Relaxed structures: Mg5Ag5Zn2

One point defect at a time was put into Mg5Ag5Zn2: Mg vacancy (site 2 of 3); Ag vacancy (13-fold site). The perfect cell has 36 atoms. Its lattice was held, and the atoms relaxed.

A neutral Mg vacancy (site 2 of 3) in Mg5Ag5Zn2 (C2/m), 36-atom cell, relaxed in r2SCAN:
35
Lattice="-6.8706 -3.9761 -0.0044 0.0081 7.9381 -0.0044 2.2757 -1.3139 -11.9552" pbc="T T T"
Mg -2.308 -1.331 -11.83
Mg -0.002 2.665 -11.83
Ag -2.333 1.347 -11.243
Ag -4.597 -2.663 -11.138
Ag 0.007 5.313 -11.138
Mg 0.016 -0.009 -9.905
Mg -4.573 0.072 -9.899
Mg -2.349 3.925 -9.899
Zn -4.586 -2.706 -8.484
Ag -2.295 -1.332 -8.456
Zn -2.32 1.339 -8.529
Ag 0.006 2.654 -8.456
Zn 0.05 5.325 -8.484
Ag -4.564 2.635 -7.878
Mg -4.571 -0.24 -6.936
Mg -0.207 0.119 -6.935
Mg -2.078 4.079 -6.936
Ag -2.678 1.546 -5.855
Ag -4.578 -3.123 -5.843
Ag 0.416 5.527 -5.843
Mg -2.291 -1.331 -5.063
Mg 0.008 2.649 -5.063
Ag 0.126 -0.073 -3.974
Ag -4.577 0.139 -3.978
Ag -2.409 3.894 -3.978
Zn -4.599 -2.506 -3.344
Zn -2.155 1.244 -3.349
Zn -0.129 5.236 -3.344
Mg -4.572 2.64 -2.243
Mg -2.326 -1.335 -2.011
Mg -0.007 2.682 -2.011
Ag -2.351 1.357 -0.763
Ag -4.567 -2.654 -0.748
Ag 0.015 5.282 -0.748
Mg -0.031 0.018 -0.136

A neutral Mg vacancy (site 2 of 3) in Mg5Ag5Zn2 (C2/m), 36-atom cell, relaxed in PBEsol:
35
Lattice="-6.8279 -3.9513 -0.0066 0.008 7.8888 -0.0066 2.2559 -1.3025 -11.885" pbc="T T T"
Mg -2.3 -1.321 -11.803
Mg -0.006 2.652 -11.803
Ag -2.315 1.337 -11.177
Ag -4.574 -2.631 -11.07
Ag -0.008 5.277 -11.07
Mg 0.015 -0.009 -9.846
Mg -4.55 0.081 -9.843
Mg -2.345 3.899 -9.843
Zn -2.306 1.332 -8.468
Zn -4.562 -2.683 -8.424
Ag -2.286 -1.322 -8.433
Ag 0.002 2.64 -8.433
Zn 0.043 5.293 -8.424
Ag -4.54 2.621 -7.861
Mg -4.546 -0.246 -6.892
Mg -0.218 0.126 -6.889
Mg -2.06 4.06 -6.892
Ag -4.554 -3.155 -5.8
Ag -2.713 1.566 -5.811
Ag 0.455 5.521 -5.8
Mg -2.279 -1.321 -5.037
Mg 0.004 2.635 -5.037
Ag 0.121 -0.07 -3.935
Ag -4.552 0.139 -3.94
Ag -2.396 3.873 -3.94
Zn -4.57 -2.482 -3.33
Zn -2.14 1.236 -3.335
Zn -0.135 5.199 -3.33
Mg -4.546 2.624 -2.254
Mg -2.306 -1.324 -2.001
Mg -0.007 2.659 -2.001
Ag -2.332 1.346 -0.756
Ag -4.543 -2.646 -0.744
Ag 0.02 5.258 -0.744
Mg -0.031 0.018 -0.104

A neutral Ag vacancy (13-fold site) in Mg5Ag5Zn2 (C2/m), 36-atom cell, relaxed in r2SCAN:
35
Lattice="-6.8706 -3.9761 -0.0044 0.0081 7.9381 -0.0044 2.2757 -1.3139 -11.9552" pbc="T T T"
Mg -4.587 2.649 -11.944
Ag -4.59 -2.653 -11.183
Ag -2.309 1.333 -11.192
Ag 0.003 5.302 -11.183
Mg -4.587 -0.035 -9.932
Mg -0.038 0.022 -9.936
Mg -2.263 3.99 -9.932
Zn -4.585 -2.704 -8.581
Zn -2.339 1.35 -8.586
Zn 0.05 5.323 -8.581
Ag -2.297 -1.325 -8.017
Ag -0.001 2.652 -8.017
Mg 0.088 -0.051 -6.937
Mg -4.583 0.098 -6.92
Mg -2.377 3.92 -6.92
Ag -4.595 -2.608 -5.986
Ag -2.242 1.295 -5.995
Ag -0.039 5.284 -5.986
Mg -2.308 -1.327 -5.034
Mg -4.569 2.638 -5.046
Mg -0.005 2.662 -5.034
Ag -4.584 -0.014 -3.851
Ag -0.016 0.009 -3.941
Ag -2.28 3.977 -3.851
Zn -4.595 -2.657 -3.372
Zn -2.293 1.324 -3.377
Zn 0.003 5.308 -3.372
Mg -4.592 2.651 -2.057
Mg -2.284 -1.317 -2.046
Mg -0.001 2.636 -2.046
Ag -4.579 -2.647 -0.762
Ag -2.29 1.322 -0.767
Ag 0.003 5.289 -0.762
Mg -4.577 -0.003 -0.065
Mg -2.286 3.965 -0.065

A neutral Ag vacancy (13-fold site) in Mg5Ag5Zn2 (C2/m), 36-atom cell, relaxed in PBEsol:
35
Lattice="-6.8279 -3.9513 -0.0066 0.008 7.8888 -0.0066 2.2559 -1.3025 -11.885" pbc="T T T"
Ag -4.568 -2.638 -11.124
Ag -2.305 1.331 -11.135
Ag 0.001 5.275 -11.124
Mg -4.564 -0.036 -9.874
Mg -0.048 0.028 -9.874
Mg -2.251 3.97 -9.874
Zn -4.559 -2.695 -8.53
Zn -2.338 1.35 -8.536
Zn 0.054 5.296 -8.53
Ag -2.285 -1.314 -7.994
Ag -0.005 2.636 -7.994
Mg 0.084 -0.048 -6.894
Mg -4.557 0.097 -6.881
Mg -2.363 3.898 -6.881
Ag -4.569 -2.585 -5.95
Ag -2.227 1.286 -5.959
Ag -0.046 5.25 -5.95
Mg -2.296 -1.317 -5.011
Mg -4.543 2.623 -5.028
Mg -0.008 2.646 -5.011
Ag -0.018 0.01 -3.899
Ag -4.558 -0.012 -3.819
Ag -2.269 3.954 -3.819
Zn -4.568 -2.639 -3.355
Zn -2.281 1.317 -3.361
Zn 0.001 5.275 -3.355
Mg -4.561 2.633 -2.052
Mg -2.273 -1.31 -2.037
Mg -0.002 2.623 -2.037
Ag -4.547 -2.629 -0.757
Ag -2.28 1.316 -0.762
Ag 0.003 5.253 -0.757
Mg -4.549 -0.003 -0.048
Mg -0.001 0.001 -0.01
Mg -2.272 3.941 -0.048
